ZrMoNi2Si4 (P4mm)

ZrMoNi2Si4 was derived from TiNbNi2Si4 (P4mm) by replacing Ti by Zr, then replacing Nb by Mo.

r2SCAN: meta-GGA DFT (VASP), gave the structure
HSE06: hybrid DFT (VASP), at the r2SCAN geometry
PBEsol: plane-wave DFT (Quantum ESPRESSO), relaxed for itself
PET-OMat-S: machine-learned potential, relaxed for itself

Computing times, on virtual CPUs of a shared Intel Xeon server
Method | k-points | One run
r2SCAN (VASP) | 10×10×4 | not given
r2SCAN (GPAW) | 10×10×4 | 3.2 min on 8 CPUs
PBEsol (Quantum ESPRESSO) | 10×10×4 | not given
revTPSS (VASP) | 10×10×4 | not given
HSE06 (VASP) | 8×8×4 | not given
HSE12 (VASP) | 8×8×4 | not given
PET-OMat-S | n/a | under 1 s on 1 CPU
PBEsol+DMFT (w2dynamics) | 10×10×4 | not given
One run is the wall time to compute the 8-atom cell from scratch, at fixed geometry with those k-points, plus any analysis of its bands, orbitals and charges, which differs between methods. HSE06 (VASP) takes its exact exchange from every second k-point along each axis. HSE12 (VASP) takes its exact exchange from every second k-point along each axis. DMFT's k-points and times are for primitive cells, which can have fewer atoms, and one run covers its bands and all the iterations of its loop.

The properties listed below are for a state with no moment on Ni. HSE06 tends to make a metal's bands too wide and its moments too large, so a GGA is often nearer to measurement. The density of states is a broadened average over interpolated bands, and can be 20% or more from the value at the Fermi level itself.

The crystal is tetragonal (P4mm). Its primitive cell in POSCAR format:
ZrMoNi2Si4
1.0
3.5678 0 0
0 3.5678 0
0 0 8.8235
Si Zr Ni Mo
4 1 2 1
Direct
0 0 0.5654
0.5 0.5 0.8852
0.5 0 0.2529
0 0.5 0.2529
0 0 0.0103
0.5 0 0.7273
0 0.5 0.7273
0.5 0.5 0.4685

Formation energy (eV/atom): r2SCAN gives −0.537, PBEsol gives −0.617, PET-OMat-S gives −0.545
Volume per atom (Å³): r2SCAN gives 14.04, PBEsol gives 13.78, PET-OMat-S gives 14.18
Bulk modulus (GPa): PET-OMat-S gives 152
Density of states at E_F (states/eV per atom): r2SCAN gives 0.69, HSE06 gives 0.36, PBEsol gives 0.71

It has no band gap in r2SCAN. It has none in HSE06 or HSE12 either. Dynamical mean-field theory (PBEsol+DMFT in w2dynamics; U = 3.2 eV and J = 0.53 eV on Mo d; U = 8.5 eV and J = 0.93 eV on Ni d) describes the paramagnet at 600 K. Such results depend on U and J. The paramagnet is a Fermi liquid. It has a mass enhancement of 1.2 and no large unscreened d moment.

At 0 K, PET-OMat-S finds no imaginary vibration in a supercell of 32 atoms.